Relaxed structures: Hf2N2O

Shear strain was applied to Hf2N2O between [010] and [100]. The strain is the decrease of the right angle between them, in hundredths of a radian. Indices refer to the conventional cell of the ordered crystal (Cm). Only the atoms relaxed in the strained cells.

Hf2N2O (Cm), relaxed in PBEsol (VASP):
{"group": "Cm", "cell": {"a": 13.464, "b": 3.241, "c": 8.112, "beta": 99.97}, "sites": [["Hf", "2a", 0.0356, 0, 0.8131], ["Hf", "2a", 0.1354, 0.5, 0.4793], ["Hf", "2a", 0.1935, 0.5, 0.1311], ["Hf", "2a", 0.3055, 0, 0.8669], ["Hf", "2a", 0.3609, 0, 0.5256], ["Hf", "2a", 0.4686, 0.5, 0.2002], ["N", "2a", 0.1254, 0, 0.2734], ["N", "2a", 0.173, 0, 0.9631], ["N", "2a", 0.2058, 0, 0.6202], ["N", "2a", 0.33, 0.5, 0.0352], ["N", "2a", 0.3782, 0.5, 0.7095], ["N", "2a", 0.4647, 0, 0.3526], ["O", "2a", 0.0023, 0.5, 0.989], ["O", "2a", 0.0354, 0.5, 0.6619], ["O", "2a", 0.2856, 0.5, 0.3788]]}

Hf2N2O (Cm), +2.25% shear strain between [010] and [100], relaxed in PBEsol (VASP):
15
Lattice="-3.241 -0.0365 0 1.6963 6.7505 0.0001 -0.0158 -1.4048 -7.9898" pbc="T T T"
O -1.633 -1.377 -7.902
N 0.015 0.977 -7.695
Hf 0.023 2.895 -6.926
Hf -0.023 -0.663 -6.497
N -1.579 4.078 -5.669
O -1.644 -0.473 -5.288
N 0.018 1.899 -4.956
Hf 0.046 4.123 -4.2
Hf -1.606 1.132 -3.829
O -1.586 3.294 -3.027
N 0.089 5.762 -2.817
N 0.024 1.304 -2.185
Hf -1.533 6.01 -1.599
Hf -1.59 2.404 -1.048
N -1.582 4.376 -0.281

Hf2N2O (Cm), +4.5% shear strain between [010] and [100], relaxed in PBEsol (VASP):
15
Lattice="-3.241 -0.0729 0 1.772 6.7687 0.0001 -0.0316 -1.4048 -7.9898" pbc="T T T"
O -1.645 -1.394 -7.902
N 0.031 0.976 -7.695
Hf 0.046 2.892 -6.924
Hf -0.049 -0.662 -6.497
N -1.538 4.06 -5.669
O -1.67 -0.494 -5.287
N 0.035 1.897 -4.956
Hf 0.093 4.127 -4.201
Hf -1.591 1.112 -3.828
O -1.552 3.273 -3.029
N 0.18 5.763 -2.816
N 0.049 1.305 -2.184
Hf -1.444 5.993 -1.596
Hf -1.559 2.388 -1.05
N -1.542 4.358 -0.282

Hf2N2O (Cm), +6.75% shear strain between [010] and [100], relaxed in PBEsol (VASP):
15
Lattice="-3.241 -0.1094 0 1.8477 6.7869 0.0001 -0.0474 -1.4048 -7.9898" pbc="T T T"
O -1.658 -1.411 -7.901
N 0.047 0.974 -7.696
Hf 0.068 2.887 -6.921
Hf -0.078 -0.662 -6.499
N -1.497 4.042 -5.67
O -1.698 -0.519 -5.284
N 0.052 1.895 -4.957
Hf 0.14 4.135 -4.204
Hf -1.577 1.093 -3.827
O -1.52 3.25 -3.032
N 0.275 5.767 -2.816
N 0.074 1.305 -2.183
Hf -1.35 5.978 -1.593
Hf -1.528 2.374 -1.053
N -1.503 4.341 -0.282
